Relaxed structures: Ir3Si

In Ir3Si, one Si atom in 8 was replaced by V or Ru. All runs used one cell of 32 atoms, in which the atoms and the lattice relaxed.

V substituting for Si in Ir3Si (I4/mcm), 1 in 8, relaxed in r2SCAN:
{"group": "I-4m2", "cell": {"a": 7.42, "c": 15.984}, "sites": [["Ir", "8g", 0.2483, 0.2483, 0.5], ["Ir", "8h", 0.2482, 0.2518, 0.25], ["Ir", "8i", 0, 0.1854, 0.1236], ["Ir", "8i", 0, 0.187, 0.6281], ["Ir", "8i", 0, 0.3144, 0.3761], ["Ir", "8i", 0, 0.3158, 0.8745], ["Si", "2a", 0, 0, 0], ["Si", "2c", 0, 0.5, 0.25], ["Si", "2d", 0, 0.5, 0.75], ["Si", "4e", 0, 0, 0.248], ["Si", "4f", 0, 0.5, 0.5001], ["V", "2b", 0, 0, 0.5]]}

V substituting for Si in Ir3Si (I4/mcm), 1 in 8, relaxed in PBEsol:
{"group": "I-4m2", "cell": {"a": 7.389, "c": 15.966}, "sites": [["Ir", "8g", 0.2483, 0.2483, 0.5], ["Ir", "8h", 0.2482, 0.2518, 0.25], ["Ir", "8i", 0, 0.1865, 0.1236], ["Ir", "8i", 0, 0.1881, 0.6278], ["Ir", "8i", 0, 0.313, 0.3762], ["Ir", "8i", 0, 0.3145, 0.8745], ["Si", "2a", 0, 0, 0], ["Si", "2c", 0, 0.5, 0.25], ["Si", "2d", 0, 0.5, 0.75], ["Si", "4e", 0, 0, 0.2482], ["Si", "4f", 0, 0.5, 0.5002], ["V", "2b", 0, 0, 0.5]]}

Ru substituting for Si in Ir3Si (I4/mcm), 1 in 8, spin-polarized, relaxed in r2SCAN:
{"group": "I-4m2", "cell": {"a": 7.44, "c": 15.986}, "sites": [["Ir", "8g", 0.2493, 0.2493, 0.5], ["Ir", "8h", 0.2491, 0.2509, 0.25], ["Ir", "8i", 0, 0.1848, 0.1232], ["Ir", "8i", 0, 0.1866, 0.6299], ["Ir", "8i", 0, 0.315, 0.375], ["Ir", "8i", 0, 0.3159, 0.8743], ["Ru", "2b", 0, 0, 0.5], ["Si", "2a", 0, 0, 0], ["Si", "2c", 0, 0.5, 0.25], ["Si", "2d", 0, 0.5, 0.75], ["Si", "4e", 0, 0, 0.2468], ["Si", "4f", 0, 0.5, 0.5]]}

Ru substituting for Si in Ir3Si (I4/mcm), 1 in 8, spin-polarized, relaxed in PBEsol:
{"group": "I-4m2", "cell": {"a": 7.406, "c": 15.973}, "sites": [["Ir", "8g", 0.2496, 0.2496, 0.5], ["Ir", "8h", 0.249, 0.251, 0.25], ["Ir", "8i", 0, 0.1859, 0.1235], ["Ir", "8i", 0, 0.1878, 0.6293], ["Ir", "8i", 0, 0.3142, 0.3751], ["Ir", "8i", 0, 0.3147, 0.8742], ["Ru", "2b", 0, 0, 0.5], ["Si", "2a", 0, 0, 0], ["Si", "2c", 0, 0.5, 0.25], ["Si", "2d", 0, 0.5, 0.75], ["Si", "4e", 0, 0, 0.2473], ["Si", "4f", 0, 0.5, 0.5002]]}
